Relaxed structures: La4HfAs5

Films of La4HfAs5 were cut with (100) or (110) faces. Each has the bulk's composition, and bare surfaces. Indices refer to the conventional cell of the ordered crystal (I4). On the cubic axes of the simpler crystal in which La and Hf aren't told apart, (100) is of the type {310} and (110) is of the type {210}. The in-plane lattice was held at the bulk's, and all atoms relaxed.

The (100) surface of La4HfAs5 (I4), 9.4 Å film, relaxed in r2SCAN:
20
Lattice="6.0904 0 0 0 9.4965 0 0 0 21.8249" pbc="T T F"
As 3.027 8.786 6.513
La 0 8.864 6.654
La 3.065 2.025 7.614
As 0.007 2.264 7.573
As 2.83 4.734 8.617
Hf 0.215 4.614 8.925
As 6.078 7.336 9.273
La 3.031 7.57 9.314
La 0.025 0.891 10.373
As 3.085 0.941 10.45
As 0.04 3.807 11.375
La 3.071 3.857 11.452
La 6.077 6.675 12.511
As 3.033 6.909 12.551
Hf 3.26 0.134 12.9
As 5.875 0.014 13.207
La 0.02 2.723 14.211
As 3.052 2.485 14.252
La 3.045 5.381 15.171
As 6.073 5.459 15.312

The (110) surface of La4HfAs5 (I4), 13.3 Å film, relaxed in r2SCAN:
20
Lattice="6.0904 0 0 -3.0452 6.7151 0 0 0 24.8733" pbc="T T F"
La 0.004 5.188 6.589
As 3.049 5.491 6.604
As 0.005 2.523 7.76
La 3.05 2.756 7.829
Hf 0.014 0.009 9.022
As 3.042 0.002 9.02
As 3.05 4.211 10.349
La 0.004 4.066 10.492
As 0.005 1.242 11.557
La 3.05 1.357 11.737
La 3.05 5.358 13.137
As 0.005 5.473 13.317
La 0.004 2.649 14.381
As 3.05 2.504 14.524
Hf 0.014 6.706 15.851
As 3.042 6.713 15.854
La 3.05 3.959 17.044
As 0.005 4.192 17.114
As 3.049 1.224 18.269
La 0.004 1.527 18.284

The (110) surface of La4HfAs5 (I4), 13.3 Å film, relaxed in PBEsol:
20
Lattice="5.9746 0 0 -2.9873 6.6317 0 0 0 24.8733" pbc="T T F"
La 0.005 5.138 6.642
As 2.992 5.425 6.667
As 0.005 2.494 7.806
La 2.992 2.711 7.875
Hf 0.006 0.008 9.081
As 2.99 0.003 9.065
As 2.992 4.146 10.374
La 0.004 4.018 10.514
As 0.005 1.229 11.578
La 2.992 1.347 11.742
La 2.992 5.284 13.132
As 0.005 5.403 13.295
La 0.004 2.613 14.359
As 2.992 2.485 14.5
As -2.984 6.629 15.808
Hf 0.006 6.624 15.792
La 2.992 3.92 16.999
As 0.005 4.137 17.068
As 2.992 1.207 18.206
La 0.005 1.493 18.232
